Relaxed structures: In2Ga6P3As5

One point defect at a time was put into In2Ga6P3As5: In-on-Ga antisite (site 3 of 6); As-on-Ga antisite (site 4 of 6). The perfect cell has 32 atoms. Its lattice was held, and the atoms relaxed.

In2Ga6P3As5 (P1), relaxed in r2SCAN:
32
Lattice="0 -8.0455 0 8.79 -2.0114 0.0082 0.4723 2.0114 10.4549" pbc="T T T"
Ga 0.087 -8.046 0.006
Ga 0.087 -4.023 0.006
As 4.007 -6.033 0.937
As 4.007 -2.01 0.937
In 5.566 -8.044 1.435
In 5.566 -4.021 1.435
As 0.874 -4.023 2.329
As 0.874 0 2.329
Ga 2.251 -6.034 2.634
Ga 2.251 -2.011 2.634
P 6.534 -8.046 3.797
P 6.534 -4.023 3.797
Ga 7.849 -6.034 4.008
Ga 7.849 -2.011 4.008
As 3.276 -6.034 4.869
As 3.276 -2.011 4.869
Ga 4.651 -4.022 5.253
Ga 4.651 0 5.253
P 8.9 -6.035 6.128
P 8.9 -2.012 6.128
Ga 1.388 -6.035 6.459
Ga 1.388 -2.012 6.459
P 5.442 -4.023 7.477
P 5.442 0 7.477
In 6.951 -6.034 7.78
In 6.951 -2.011 7.78
As 2.316 -6.035 8.748
As 2.316 -2.012 8.748
Ga 3.691 -4.023 9.06
Ga 3.691 0 9.06
As 8.001 -6.035 10.17
As 8.001 -2.012 10.17

In2Ga6P3As5 (P1), relaxed in PBEsol:
32
Lattice="0 -8.03 0 8.7628 -2.0075 0.0065 0.4689 2.0075 10.4302" pbc="T T T"
Ga 0.088 -8.031 0.005
Ga 0.088 -4.016 0.005
As 3.996 -6.021 0.935
As 3.996 -2.006 0.935
In 5.549 -8.028 1.436
In 5.549 -4.013 1.436
As 0.868 -4.015 2.325
As 0.868 0 2.325
Ga 2.241 -6.022 2.629
Ga 2.241 -2.007 2.629
P 6.512 -8.03 3.788
P 6.512 -4.015 3.788
Ga 7.817 -6.022 3.997
Ga 7.817 -2.007 3.997
As 3.265 -6.023 4.858
As 3.265 -2.008 4.858
Ga 4.635 -4.015 5.24
Ga 4.635 0.001 5.24
P 8.869 -6.024 6.112
P 8.869 -2.009 6.112
Ga 1.378 -6.023 6.443
Ga 1.378 -2.008 6.443
P 5.431 -4.015 7.456
P 5.431 0 7.456
In 6.93 -6.023 7.758
In 6.93 -2.008 7.758
As 2.31 -6.023 8.725
As 2.31 -2.008 8.725
Ga 3.684 -4.015 9.035
Ga 3.684 0 9.035
As 7.972 -6.024 10.144
As 7.972 -2.009 10.144

A neutral In-on-Ga antisite (site 3 of 6) in In2Ga6P3As5 (P1), 32-atom cell, relaxed in r2SCAN:
32
Lattice="0 -8.0455 0 8.79 -2.0114 0.0082 0.4723 2.0114 10.4549" pbc="T T T"
Ga 0.092 -8.048 0.001
Ga 0.09 -4.021 0.001
As 4.011 -6.034 0.931
As 4.02 -2.009 0.963
In 5.586 -8.039 1.403
In 5.573 -4.027 1.432
As 0.876 -4.011 2.3
As 0.898 -0.011 2.315
Ga 2.235 -6.018 2.606
Ga 2.252 -2.026 2.619
P 6.642 -8.047 3.713
P 6.535 -4.022 3.794
Ga 7.875 -6.019 3.988
Ga 7.882 -2.027 3.987
As 3.192 -5.942 4.849
As 3.193 -2.103 4.862
Ga 4.645 -4.022 5.247
In 4.642 0.001 5.258
P 8.859 -6.033 6.138
P 8.896 -2.014 6.127
Ga 1.353 -6.018 6.47
Ga 1.355 -2.028 6.478
P 5.429 -4.017 7.472
P 5.487 -0.006 7.622
In 6.942 -6.013 7.802
In 6.968 -2.032 7.799
As 2.318 -6.037 8.745
As 2.315 -2.009 8.751
Ga 3.685 -4.02 9.06
Ga 3.683 -0.002 9.108
As 8.024 -6.029 10.159
As 8.013 -2.018 10.178

A neutral In-on-Ga antisite (site 3 of 6) in In2Ga6P3As5 (P1), 32-atom cell, relaxed in PBEsol:
32
Lattice="0 -8.03 0 8.7628 -2.0075 0.0065 0.4689 2.0075 10.4302" pbc="T T T"
Ga 0.093 -8.032 -0.001
Ga 0.09 -4.014 0
As 4 -6.022 0.929
As 4.011 -2.005 0.96
In 5.569 -8.023 1.403
In 5.557 -4.019 1.432
As 0.87 -4.004 2.297
As 0.892 -0.011 2.31
Ga 2.226 -6.007 2.6
Ga 2.243 -2.021 2.613
P 6.617 -8.031 3.705
P 6.513 -4.015 3.784
Ga 7.844 -6.006 3.979
Ga 7.851 -2.024 3.977
As 3.182 -5.931 4.839
As 3.182 -2.099 4.852
Ga 4.633 -4.014 5.235
In 4.625 0.001 5.246
P 8.828 -6.022 6.123
P 8.866 -2.011 6.11
Ga 1.344 -6.007 6.455
Ga 1.344 -2.024 6.463
P 5.418 -4.008 7.452
P 5.475 -0.007 7.6
In 6.919 -6.002 7.779
In 6.948 -2.028 7.776
As 2.313 -6.025 8.722
As 2.309 -2.006 8.728
Ga 3.678 -4.012 9.035
Ga 3.673 -0.003 9.083
As 7.994 -6.018 10.133
As 7.984 -2.014 10.152

A neutral As-on-Ga antisite (site 4 of 6) in In2Ga6P3As5 (P1), 32-atom cell, relaxed in r2SCAN:
32
Lattice="0 -8.0455 0 8.79 -2.0114 0.0082 0.4723 2.0114 10.4549" pbc="T T T"
As 4.11 -6.027 0.806
As 3.998 -2.014 0.94
In 5.579 -8.06 1.424
In 5.596 -4.003 1.414
As 0.797 -3.939 2.318
As 0.796 -0.082 2.33
As 2.271 -6.035 2.626
Ga 2.257 -2.009 2.647
P 6.515 -8.044 3.8
P 6.5 -4.025 3.795
Ga 7.814 -6.028 4.026
Ga 7.809 -2.018 4.029
As 3.265 -2.009 4.882
As 3.304 -6.04 5.018
Ga 4.646 -4.011 5.257
Ga 4.657 -0.015 5.288
P 8.893 -6.036 6.13
P 8.891 -2.012 6.127
Ga 1.362 -6.038 6.493
Ga 1.375 -2.009 6.461
P 5.47 -4.016 7.447
P 5.458 -0.012 7.499
In 6.95 -6.035 7.787
In 6.962 -2.015 7.79
As 2.32 -2.013 8.741
As 2.33 -6.032 8.757
Ga 3.711 -4.02 8.99
Ga 3.693 -0.003 9.059
As 8.019 -6.044 10.167
As 8.026 -1.996 10.154
Ga 0.582 -6.032 10.448
Ga 0.552 -2.008 10.439

A neutral As-on-Ga antisite (site 4 of 6) in In2Ga6P3As5 (P1), 32-atom cell, relaxed in PBEsol:
32
Lattice="0 -8.03 0 8.7628 -2.0075 0.0065 0.4689 2.0075 10.4302" pbc="T T T"
As 4.079 -6.019 0.828
As 3.993 -2.011 0.93
In 5.561 -8.047 1.43
In 5.576 -3.998 1.423
As 0.797 -3.922 2.314
As 0.799 -0.084 2.323
As 2.251 -6.019 2.622
Ga 2.266 -2.004 2.641
P 6.5 -8.03 3.789
P 6.485 -4.019 3.788
Ga 7.787 -6.019 4.018
Ga 7.781 -2.016 4.019
As 3.257 -2.004 4.874
As 3.288 -6.029 4.986
Ga 4.632 -4.002 5.245
Ga 4.647 -0.017 5.267
P 8.864 -6.023 6.115
P 8.86 -2.01 6.111
Ga 1.365 -2.005 6.446
Ga 1.346 -6.027 6.47
P 5.453 -4.012 7.435
P 5.446 -0.007 7.471
In 6.932 -6.024 7.766
In 6.937 -2.011 7.766
As 2.323 -6.024 8.725
As 2.314 -2.007 8.717
Ga 3.693 -4.014 8.972
Ga 3.687 -0.003 9.029
As 7.987 -6.028 10.145
As 7.991 -1.994 10.134
Ga 0.579 -6.019 10.418
Ga 0.552 -2.003 10.412
